Relaxed structures: SrSi2

In SrSi2, every Sr atom was replaced by Ca, Ba or La. Each began in the structure of SrSi2, and the atoms and the lattice relaxed within its symmetry.

SrSi2 (P63/mmc), relaxed in LDA (GPAW):
{"group": "P6_3/mmc", "cell": {"a": 3.975, "c": 9.557}, "sites": [["Si", "4f", "1/3", "2/3", 0.0286], ["Sr", "2b", 0, 0, 0.25]]}

SrSi2 (P63/mmc), relaxed in r2SCAN+SOC (our DFT code):
{"group": "P6_3/mmc", "cell": {"a": 3.978, "c": 10.182}, "sites": [["Si", "4f", "1/3", "2/3", 0.0341], ["Sr", "2b", 0, 0, 0.25]]}

SrSi2 (P63/mmc), relaxed in r2SCAN-L (VASP):
{"group": "P6_3/mmc", "cell": {"a": 3.962, "c": 10.204}, "sites": [["Si", "4f", "1/3", "2/3", 0.0352], ["Sr", "2b", 0, 0, 0.25]]}

CaSi2 (P6/mmm), unstable to distortion according to a learned potential, relaxed in LDA (GPAW):
{"group": "P6/mmm", "cell": {"a": 4.02, "c": 4.132}, "sites": [["Ca", "1b", 0, 0, 0.5], ["Si", "2c", "1/3", "2/3", 0]]}

CaSi2 (P6/mmm), unstable to distortion according to a learned potential, relaxed in r2SCAN+SOC (our DFT code):
{"group": "P6/mmm", "cell": {"a": 4.039, "c": 4.315}, "sites": [["Ca", "1b", 0, 0, 0.5], ["Si", "2c", "1/3", "2/3", 0]]}

CaSi2 (P6/mmm), unstable to distortion according to a learned potential, relaxed in r2SCAN-L (VASP):
{"group": "P6/mmm", "cell": {"a": 4.032, "c": 4.281}, "sites": [["Ca", "1b", 0, 0, 0.5], ["Si", "2c", "1/3", "2/3", 0]]}

BaSi2 (P63/mmc), relaxed in r2SCAN (our DFT code):
{"group": "P6_3/mmc", "cell": {"a": 4.036, "c": 10.767}, "sites": [["Ba", "2b", 0, 0, 0.25], ["Si", "4f", "1/3", "2/3", 0.0313]]}

BaSi2 (P63/mmc), relaxed in PBEsol (our DFT code):
{"group": "P6_3/mmc", "cell": {"a": 4.013, "c": 10.472}, "sites": [["Ba", "2b", 0, 0, 0.25], ["Si", "4f", "1/3", "2/3", 0.0309]]}

BaSi2 (P63/mmc), relaxed in LDA (GPAW):
{"group": "P6_3/mmc", "cell": {"a": 4.002, "c": 10.363}, "sites": [["Ba", "2b", 0, 0, 0.25], ["Si", "4f", "1/3", "2/3", 0.0286]]}

BaSi2 (P63/mmc), relaxed in r2SCAN+SOC (our DFT code):
{"group": "P6_3/mmc", "cell": {"a": 4.037, "c": 10.769}, "sites": [["Ba", "2b", 0, 0, 0.25], ["Si", "4f", "1/3", "2/3", 0.0314]]}

BaSi2 (P63/mmc), relaxed in r2SCAN-L (VASP):
{"group": "P6_3/mmc", "cell": {"a": 4.028, "c": 10.728}, "sites": [["Ba", "2b", 0, 0, 0.25], ["Si", "4f", "1/3", "2/3", 0.0321]]}

LaSi2 (P6/mmm), relaxed in r2SCAN (our DFT code):
{"group": "P6/mmm", "cell": {"a": 4.119, "c": 4.428}, "sites": [["La", "1b", 0, 0, 0.5], ["Si", "2c", "1/3", "2/3", 0]]}

LaSi2 (P6/mmm), relaxed in LDA (GPAW):
{"group": "P6/mmm", "cell": {"a": 4.081, "c": 4.282}, "sites": [["La", "1b", 0, 0, 0.5], ["Si", "2c", "1/3", "2/3", 0]]}

LaSi2 (P6/mmm), relaxed in r2SCAN+SOC (our DFT code):
{"group": "P6/mmm", "cell": {"a": 4.121, "c": 4.427}, "sites": [["La", "1b", 0, 0, 0.5], ["Si", "2c", "1/3", "2/3", 0]]}

LaSi2 (P6/mmm), relaxed in r2SCAN-L (VASP):
{"group": "P6/mmm", "cell": {"a": 4.118, "c": 4.403}, "sites": [["La", "1b", 0, 0, 0.5], ["Si", "2c", "1/3", "2/3", 0]]}

BaSi2 (P63/mmc), held on the lattice of SrSi2, relaxed in r2SCAN (our DFT code):
{"group": "P6_3/mmc", "cell": {"a": 3.978, "c": 10.177}, "sites": [["Ba", "2b", 0, 0, 0.25], ["Si", "4f", "1/3", "2/3", 0.0274]]}

BaSi2 (P63/mmc), held on the lattice of SrSi2, relaxed in PBEsol (our DFT code):
{"group": "P6_3/mmc", "cell": {"a": 4.01, "c": 9.582}, "sites": [["Ba", "2b", 0, 0, 0.25], ["Si", "4f", "1/3", "2/3", 0.0209]]}

BaSi2 (P63/mmc), held on the lattice of SrSi2, relaxed in LDA (GPAW):
{"group": "P6_3/mmc", "cell": {"a": 3.975, "c": 9.558}, "sites": [["Ba", "2b", 0, 0, 0.25], ["Si", "4f", "1/3", "2/3", 0.0199]]}

BaSi2 (P63/mmc), held on the lattice of SrSi2, relaxed in r2SCAN+SOC (our DFT code):
{"group": "P6_3/mmc", "cell": {"a": 3.978, "c": 10.181}, "sites": [["Ba", "2b", 0, 0, 0.25], ["Si", "4f", "1/3", "2/3", 0.0277]]}

BaSi2 (P63/mmc), held on the lattice of SrSi2, relaxed in r2SCAN-L (VASP):
{"group": "P6_3/mmc", "cell": {"a": 3.963, "c": 10.203}, "sites": [["Ba", "2b", 0, 0, 0.25], ["Si", "4f", "1/3", "2/3", 0.0292]]}
